Relaxed structures: HgS

A uniaxial stress strained HgS along [111]. Positive strain is tensile. The atoms and the rest of the lattice relaxed, so that the only stress is the imposed one.

HgS (F-43m), relaxed in WC (GPAW):
{"group": "F-43m", "cell": {"a": 5.902}, "sites": [["Hg", "4a", 0, 0, 0], ["S", "4d", 0.25, 0.25, 0.75]]}

HgS (F-43m), relaxed in r2SCAN-L (VASP):
{"group": "F-43m", "cell": {"a": 5.981}, "sites": [["Hg", "4a", 0, 0, 0], ["S", "4d", 0.25, 0.25, 0.75]]}

HgS (F-43m), relaxed in rSCAN (GPAW):
{"group": "F-43m", "cell": {"a": 5.945}, "sites": [["Hg", "4a", 0, 0, 0], ["S", "4c", 0.25, 0.25, 0.25]]}

HgS (F-43m), relaxed in sX-LDA (VASP):
{"group": "F-43m", "cell": {"a": 5.887}, "sites": [["Hg", "4a", 0, 0, 0], ["S", "4c", 0.25, 0.25, 0.25]]}

HgS (F-43m), relaxed in LDA (SIESTA):
{"group": "F-43m", "cell": {"a": 5.788}, "sites": [["Hg", "4a", 0, 0, 0], ["S", "4c", 0.25, 0.25, 0.25]]}

HgS (F-43m), -1.2% uniaxial strain along [111], relaxed in r2SCAN (VASP):
{"group": "R3m", "cell": {"a": 4.215, "c": 10.162}, "sites": [["Hg", "3a", 0, 0, 0.9985], ["S", "3a", 0, 0, 0.2515]]}

HgS (F-43m), -1.2% uniaxial strain along [111], relaxed in PBEsol (VASP):
{"group": "R3m", "cell": {"a": 4.18, "c": 10.077}, "sites": [["Hg", "3a", 0, 0, 0.9985], ["S", "3a", 0, 0, 0.2515]]}

HgS (F-43m), -1.2% uniaxial strain along [111], relaxed in WC (GPAW):
{"group": "R3m", "cell": {"a": 4.189, "c": 10.099}, "sites": [["Hg", "3a", 0, 0, 0.9985], ["S", "3a", 0, 0, 0.2515]]}

HgS (F-43m), -1.2% uniaxial strain along [111], relaxed in r2SCAN-L (VASP):
{"group": "R3m", "cell": {"a": 4.246, "c": 10.234}, "sites": [["Hg", "3a", 0, 0, 0.9985], ["S", "3a", 0, 0, 0.2515]]}

HgS (F-43m), -1.2% uniaxial strain along [111], relaxed in rSCAN (GPAW):
{"group": "R3m", "cell": {"a": 4.22, "c": 10.173}, "sites": [["Hg", "3a", 0, 0, 0.0015], ["S", "3a", 0, 0, 0.7485]]}

HgS (F-43m), -1.2% uniaxial strain along [111], relaxed in HSE06 (VASP):
{"group": "R3m", "cell": {"a": 4.205, "c": 10.145}, "sites": [["Hg", "3a", 0, 0, 0.9986], ["S", "3a", 0, 0, 0.2514]]}

HgS (F-43m), -1.2% uniaxial strain along [111], relaxed in sX-LDA (VASP):
{"group": "R3m", "cell": {"a": 4.179, "c": 10.073}, "sites": [["Hg", "3a", 0, 0, 0.0014], ["S", "3a", 0, 0, 0.7486]]}

HgS (F-43m), -1.2% uniaxial strain along [111], relaxed in LDA (SIESTA):
{"group": "R3m", "cell": {"a": 4.111, "c": 9.905}, "sites": [["Hg", "3a", 0, 0, 0.9984], ["S", "3a", 0, 0, 0.2516]]}

HgS (F-43m), -2.4% uniaxial strain along [111], relaxed in r2SCAN (VASP):
{"group": "R3m", "cell": {"a": 4.231, "c": 10.039}, "sites": [["Hg", "3a", 0, 0, 0.003], ["S", "3a", 0, 0, 0.747]]}

HgS (F-43m), -2.4% uniaxial strain along [111], relaxed in PBEsol (VASP):
{"group": "R3m", "cell": {"a": 4.196, "c": 9.955}, "sites": [["Hg", "3a", 0, 0, 0.9971], ["S", "3a", 0, 0, 0.2529]]}

HgS (F-43m), -2.4% uniaxial strain along [111], relaxed in WC (GPAW):
{"group": "R3m", "cell": {"a": 4.205, "c": 9.976}, "sites": [["Hg", "3a", 0, 0, 0.997], ["S", "3a", 0, 0, 0.253]]}

HgS (F-43m), -2.4% uniaxial strain along [111], relaxed in r2SCAN-L (VASP):
{"group": "R3m", "cell": {"a": 4.263, "c": 10.11}, "sites": [["Hg", "3a", 0, 0, 0.0031], ["S", "3a", 0, 0, 0.7469]]}

HgS (F-43m), -2.4% uniaxial strain along [111], relaxed in rSCAN (GPAW):
{"group": "R3m", "cell": {"a": 4.236, "c": 10.049}, "sites": [["Hg", "3a", 0, 0, 0.9969], ["S", "3a", 0, 0, 0.2531]]}

HgS (F-43m), -2.4% uniaxial strain along [111], relaxed in HSE06 (VASP):
{"group": "R3m", "cell": {"a": 4.219, "c": 10.021}, "sites": [["Hg", "3a", 0, 0, 0.997], ["S", "3a", 0, 0, 0.253]]}

HgS (F-43m), -2.4% uniaxial strain along [111], relaxed in sX-LDA (VASP):
{"group": "R3m", "cell": {"a": 4.196, "c": 9.95}, "sites": [["Hg", "3a", 0, 0, 0.003], ["S", "3a", 0, 0, 0.747]]}

HgS (F-43m), -2.4% uniaxial strain along [111], relaxed in LDA (SIESTA):
{"group": "R3m", "cell": {"a": 4.128, "c": 9.785}, "sites": [["Hg", "3a", 0, 0, 0.9966], ["S", "3a", 0, 0, 0.2534]]}

HgS (F-43m), -3.6% uniaxial strain along [111], relaxed in r2SCAN (VASP):
{"group": "R3m", "cell": {"a": 4.247, "c": 9.915}, "sites": [["Hg", "3a", 0, 0, 0.0048], ["S", "3a", 0, 0, 0.7452]]}

HgS (F-43m), -3.6% uniaxial strain along [111], relaxed in PBEsol (VASP):
{"group": "R3m", "cell": {"a": 4.211, "c": 9.833}, "sites": [["Hg", "3a", 0, 0, 0.0045], ["S", "3a", 0, 0, 0.7455]]}

HgS (F-43m), -3.6% uniaxial strain along [111], relaxed in WC (GPAW):
{"group": "R3m", "cell": {"a": 4.221, "c": 9.854}, "sites": [["Hg", "3a", 0, 0, 0.9954], ["S", "3a", 0, 0, 0.2546]]}

HgS (F-43m), -3.6% uniaxial strain along [111], relaxed in r2SCAN-L (VASP):
{"group": "R3m", "cell": {"a": 4.279, "c": 9.986}, "sites": [["Hg", "3a", 0, 0, 0.9952], ["S", "3a", 0, 0, 0.2548]]}

HgS (F-43m), -3.6% uniaxial strain along [111], relaxed in rSCAN (GPAW):
{"group": "R3m", "cell": {"a": 4.252, "c": 9.926}, "sites": [["Hg", "3a", 0, 0, 0.9953], ["S", "3a", 0, 0, 0.2547]]}

HgS (F-43m), -3.6% uniaxial strain along [111], relaxed in HSE06 (VASP):
{"group": "R3m", "cell": {"a": 4.234, "c": 9.898}, "sites": [["Hg", "3a", 0, 0, 0.0045], ["S", "3a", 0, 0, 0.7455]]}

HgS (F-43m), -3.6% uniaxial strain along [111], relaxed in sX-LDA (VASP):
{"group": "R3m", "cell": {"a": 4.21, "c": 9.828}, "sites": [["Hg", "3a", 0, 0, 0.9955], ["S", "3a", 0, 0, 0.2545]]}

HgS (F-43m), -3.6% uniaxial strain along [111], relaxed in LDA (SIESTA):
{"group": "R3m", "cell": {"a": 4.145, "c": 9.665}, "sites": [["Hg", "3a", 0, 0, 0.0052], ["S", "3a", 0, 0, 0.7448]]}

HgS (F-43m), -3.6% uniaxial strain along [111], other dimensions held, relaxed in r2SCAN (VASP):
{"group": "R3m", "cell": {"a": 4.199, "c": 9.915}, "sites": [["Hg", "3a", 0, 0, 0.9961], ["S", "3a", 0, 0, 0.2539]]}

HgS (F-43m), -3.6% uniaxial strain along [111], other dimensions held, relaxed in PBEsol (VASP):
{"group": "R3m", "cell": {"a": 4.164, "c": 9.833}, "sites": [["Hg", "3a", 0, 0, 0.0037], ["S", "3a", 0, 0, 0.7463]]}

HgS (F-43m), -3.6% uniaxial strain along [111], other dimensions held, relaxed in WC (GPAW):
{"group": "R3m", "cell": {"a": 4.173, "c": 9.854}, "sites": [["Hg", "3a", 0, 0, 0.9963], ["S", "3a", 0, 0, 0.2537]]}

HgS (F-43m), -3.6% uniaxial strain along [111], other dimensions held, relaxed in r2SCAN-L (VASP):
{"group": "R3m", "cell": {"a": 4.229, "c": 9.986}, "sites": [["Hg", "3a", 0, 0, 0.9961], ["S", "3a", 0, 0, 0.2539]]}

HgS (F-43m), -3.6% uniaxial strain along [111], other dimensions held, relaxed in rSCAN (GPAW):
{"group": "R3m", "cell": {"a": 4.203, "c": 9.926}, "sites": [["Hg", "3a", 0, 0, 0.9962], ["S", "3a", 0, 0, 0.2538]]}

HgS (F-43m), -3.6% uniaxial strain along [111], other dimensions held, relaxed in HSE06 (VASP):
{"group": "R3m", "cell": {"a": 4.192, "c": 9.898}, "sites": [["Hg", "3a", 0, 0, 0.9961], ["S", "3a", 0, 0, 0.2539]]}

HgS (F-43m), -3.6% uniaxial strain along [111], other dimensions held, relaxed in sX-LDA (VASP):
{"group": "R3m", "cell": {"a": 4.162, "c": 9.828}, "sites": [["Hg", "3a", 0, 0, 0.0037], ["S", "3a", 0, 0, 0.7463]]}

HgS (F-43m), -3.6% uniaxial strain along [111], other dimensions held, relaxed in LDA (SIESTA):
{"group": "R3m", "cell": {"a": 4.093, "c": 9.665}, "sites": [["Hg", "3a", 0, 0, 0.9959], ["S", "3a", 0, 0, 0.2541]]}
